Relaxed structures: U3Ru2NiAl3

One point defect at a time was put into U3Ru2NiAl3: Ru-on-U antisite; U interstitial; H interstitial. The perfect cell has 27 atoms. In each cell the atoms and the lattice relaxed.

U3Ru2NiAl3 (P31m), spin-polarized, relaxed in PBEsol:
{"group": "P31m", "cell": {"a": 6.762, "c": 3.941}, "sites": [["Al", "3c", 0, 0.2319, 0.5], ["Ni", "1a", 0, 0, 0.9999], ["Ru", "2b", "1/3", "2/3", 0.4999], ["U", "3c", 0, 0.5801, 0.0001]]}

U3Ru2NiAl3 (P31m), spin-polarized, relaxed in LDA:
{"group": "P31m", "cell": {"a": 6.716, "c": 3.902}, "sites": [["Al", "3c", 0, 0.7685, 0.5], ["Ni", "1a", 0, 0, 0], ["Ru", "2b", "1/3", "2/3", 0.5002], ["U", "3c", 0, 0.4189, 0.9999]]}

A neutral Ru-on-U antisite in U3Ru2NiAl3 (P31m), 27-atom cell, spin-polarized, relaxed in PBEsol:
27
Lattice="6.4931 0 3.8515 -3.2999 5.8976 3.9458 -3.2999 -5.8976 3.9458" pbc="T T T"
Al -1.659 0 2.009
U 2.801 0 3.639
Ni 0.143 0 3.784
Ni 5.97 0 3.75
U -1.492 -2.22 4.055
U -1.492 2.22 4.055
Ru 0.059 -3.688 5.28
Ru 0.059 3.688 5.28
Al -2.53 -4.593 5.62
Al -2.53 4.593 5.62
Al 0.821 -1.265 5.833
Al 0.821 1.265 5.833
Ru 3.291 -2.129 6.101
Ru 3.291 2.129 6.101
Ru -3.285 -2.163 6.238
Ru -3.285 2.163 6.238
Al -1.855 0 6.595
U -1.113 -2.832 7.695
U -1.113 2.832 7.695
U 1.564 -3.364 7.817
U 1.564 3.364 7.817
Ru -4.29 0 7.899
Ni 0.238 0 7.877
U 2.804 0 8.091
Al -1.751 0 9.321
Al 0.71 -1.303 10.016
Al 0.71 1.303 10.016

A neutral U interstitial in U3Ru2NiAl3 (P31m), 27-atom cell, spin-polarized, relaxed in PBEsol:
28
Lattice="6.8978 0.1034 3.9787 -3.3594 6.0254 3.9787 -3.5233 -6.1026 3.9499" pbc="T T T"
Al 0.792 -1.374 1.931
Al -1.586 -0.001 1.931
Al 0.785 1.36 1.877
U -1.587 -2.749 3.652
U 2.913 0.072 3.862
U -1.395 2.558 3.862
Ni 0.026 0.046 4.022
U 1.719 -3.189 4.186
U -3.621 -0.106 4.186
U 1.831 3.171 4.246
Ru -0.121 -4.386 5.894
Ru -3.738 -2.298 5.894
Ru 3.603 -2.056 5.889
Ru -3.582 2.092 5.889
U -1.109 -1.92 5.964
Ru 3.427 2.062 6.026
Ru 0.072 3.999 6.026
Al 1.41 -0.933 6.119
Al -1.513 0.754 6.119
Al 0.867 1.501 6.455
U 1.837 -3.546 7.826
U -3.99 -0.182 7.826
Ni -0.121 -0.21 7.883
U 2.128 3.686 7.944
Al 0.77 1.334 9.699
Al 0.727 -1.418 9.827
Al -1.591 -0.079 9.827
Ni 0.013 0.022 11.835

A neutral U interstitial in U3Ru2NiAl3 (P31m), 27-atom cell, spin-polarized, relaxed in r2SCAN:
28
Lattice="7.0256 0.1536 4.1078 -3.3798 6.1611 4.1078 -3.5746 -6.1914 3.9792" pbc="T T T"
Al 0.79 -1.35 1.996
Al -1.564 0.009 1.996
Al 0.792 1.372 2.036
U -1.664 -2.883 3.565
U 3.056 0.125 4.072
U -1.42 2.709 4.072
Ni -0.074 -0.129 4.154
U -1.19 -2.061 5.926
Ru 3.619 -1.931 6.007
Ru -3.482 2.169 6.007
Ru -0.155 -4.355 6.075
Ru -3.694 -2.312 6.075
Al 1.292 -0.972 6.223
Al -1.488 0.632 6.223
Ru 3.519 2.225 6.208
Ru 0.167 4.16 6.208
Al 0.901 1.56 6.308
U 1.896 -3.487 8.083
U -3.968 -0.102 8.083
Ni -0.029 -0.051 8.097
U 3.223 0.096 8.244
U -1.528 2.839 8.244
U 2.145 3.715 8.156
U -1.527 -2.645 8.417
Al 0.817 1.415 9.992
Al 0.833 -1.297 10.137
Al -1.54 0.072 10.137
Ni 0.072 0.125 12.152

A neutral H interstitial in U3Ru2NiAl3 (P31m), 27-atom cell, spin-polarized, relaxed in PBEsol:
28
Lattice="6.7596 -0.0158 3.9513 -3.393 5.8771 3.9508 -3.3662 -5.8619 3.9513" pbc="T T T"
Al 0.763 -1.322 1.885
Al -1.603 0.036 1.956
Al 0.77 1.407 1.956
U -1.415 -2.417 3.947
U 2.801 0.017 3.947
Ni -0.075 0.131 3.949
U -1.445 2.504 3.925
H 0.767 -1.331 3.95
Ru -3.406 -1.917 5.913
Al -1.601 0.047 5.942
Al 0.759 1.41 5.942
Ru -3.405 2.009 5.912
Ru 3.364 1.991 5.913
Ru -0.038 3.953 5.912
Ru -0.001 -3.859 5.957
Ru 3.342 -1.929 5.957
Al 0.758 -1.312 6.018
Ni 3.358 -5.817 7.892
U 1.945 -3.369 7.914
U -1.463 -2.418 7.909
U -3.939 0.069 7.898
Ni -0.038 0.065 7.916
U 2.826 0.058 7.909
U -1.453 2.517 7.916
U 1.91 3.446 7.898
Al 0.758 -1.313 9.876
Al -1.602 0.047 9.882
Al 0.76 1.411 9.882

A neutral H interstitial in U3Ru2NiAl3 (P31m), 27-atom cell, spin-polarized, relaxed in LDA:
28
Lattice="6.7125 -0.0169 3.9123 -3.3703 5.8375 3.9114 -3.3417 -5.8215 3.9123" pbc="T T T"
Al 0.758 -1.312 1.863
Al -1.59 0.034 1.935
Al 0.766 1.394 1.935
U -1.394 -2.393 3.908
H 0.763 -1.328 3.91
U 2.77 0.012 3.908
Ni -0.078 0.136 3.91
U -1.432 2.481 3.883
Ru 0.001 -3.833 5.903
Ru -3.384 -1.903 5.851
Ru 3.319 -1.917 5.903
Al -1.587 0.046 5.883
Al 0.754 1.397 5.883
Ru -3.382 1.992 5.852
Ru 3.34 1.978 5.851
Ru -0.034 3.925 5.852
Al 0.751 -1.3 5.963
Ni 3.335 -5.776 7.812
U 1.936 -3.353 7.837
U -1.451 -2.395 7.83
U -3.918 0.068 7.821
Ni -0.039 0.069 7.839
U 2.8 0.059 7.83
U -1.44 2.495 7.84
U 1.9 3.428 7.821
Al 0.751 -1.3 9.778
Al -1.589 0.047 9.785
Al 0.754 1.4 9.785
